Relaxed structures: CaSb2O6

Films of CaSb2O6 with (11-20) faces were cut to different thicknesses. Each has the bulk's composition, and bare surfaces. The in-plane lattice was held at the bulk's, and all atoms relaxed.

The (11-20) surface of CaSb2O6 (P-31m), 5.3 Å film, relaxed in PBEsol (VASP):
18
Lattice="9.1279 0 0 0 5.0251 0 0 0 17.5712" pbc="T T F"
O 2.896 3.704 6.499
O 6.232 3.704 6.499
O 0 4.088 7.064
Sb 1.55 2.935 7.531
Sb 7.578 2.935 7.531
Ca 4.564 4.774 7.595
O 0 1.664 7.851
O 2.771 1.407 8.202
O 6.357 1.407 8.202
O 1.793 3.618 9.369
O 7.335 3.618 9.369
O 4.564 3.361 9.721
Ca 0 0.251 9.976
Sb 3.014 2.09 10.04
Sb 6.114 2.09 10.04
O 4.564 0.937 10.507
O 1.668 1.322 11.072
O 7.46 1.322 11.072

The (11-20) surface of CaSb2O6 (P-31m), 7.9 Å film, relaxed in PBEsol (VASP):
27
Lattice="9.1279 0 0 0 5.0251 0 0 0 20.2062" pbc="T T F"
O 2.905 3.654 6.486
O 6.223 3.654 6.486
O 0 3.85 6.751
Sb 1.543 2.829 7.464
Sb 7.585 2.829 7.464
Ca 4.564 4.87 7.464
O 0 1.555 7.883
O 2.822 1.506 8.374
O 6.306 1.506 8.374
O 1.651 3.691 9.242
O 7.477 3.691 9.242
O 4.564 3.646 9.468
Ca 0 0 10.103
Sb 3.029 2.513 10.103
Sb 6.099 2.513 10.103
O 4.564 1.379 10.738
O 1.651 1.334 10.964
O 7.477 1.334 10.964
O 2.822 3.519 11.832
O 6.306 3.519 11.832
O 0 3.471 12.323
Ca 4.564 0.155 12.743
Sb 1.543 2.196 12.742
Sb 7.585 2.196 12.742
O 0 1.175 13.456
O 2.905 1.371 13.72
O 6.223 1.371 13.72

The (11-20) surface of CaSb2O6 (P-31m), 10.5 Å film, relaxed in PBEsol (VASP):
36
Lattice="9.1279 0 0 0 5.0251 0 0 0 22.8413" pbc="T T F"
O 2.912 3.612 6.48
O 6.216 3.612 6.48
O 0 3.853 6.756
Ca 4.564 4.836 7.445
Sb 1.538 2.831 7.476
Sb 7.59 2.831 7.476
O 0 1.558 7.892
O 2.777 1.459 8.382
O 6.35 1.459 8.382
O 1.66 3.692 9.25
O 7.467 3.692 9.25
O 4.564 3.577 9.402
Ca 0 0.092 10.097
Sb 3.034 2.473 10.09
Sb 6.094 2.473 10.09
O 4.564 1.345 10.747
O 1.638 1.441 11.074
O 7.49 1.441 11.074
O 2.926 3.584 11.767
O 6.202 3.584 11.767
O 0 3.68 12.094
Ca 4.564 4.933 12.744
Sb 1.53 2.552 12.751
Sb 7.598 2.552 12.751
O 0 1.448 13.439
O 2.904 1.333 13.591
O 6.224 1.333 13.591
O 1.787 3.566 14.459
O 7.341 3.566 14.459
O 4.564 3.467 14.95
Ca 0 0.189 15.397
Sb 3.026 2.194 15.365
Sb 6.102 2.194 15.365
O 4.564 1.172 16.085
O 1.652 1.413 16.361
O 7.476 1.413 16.361
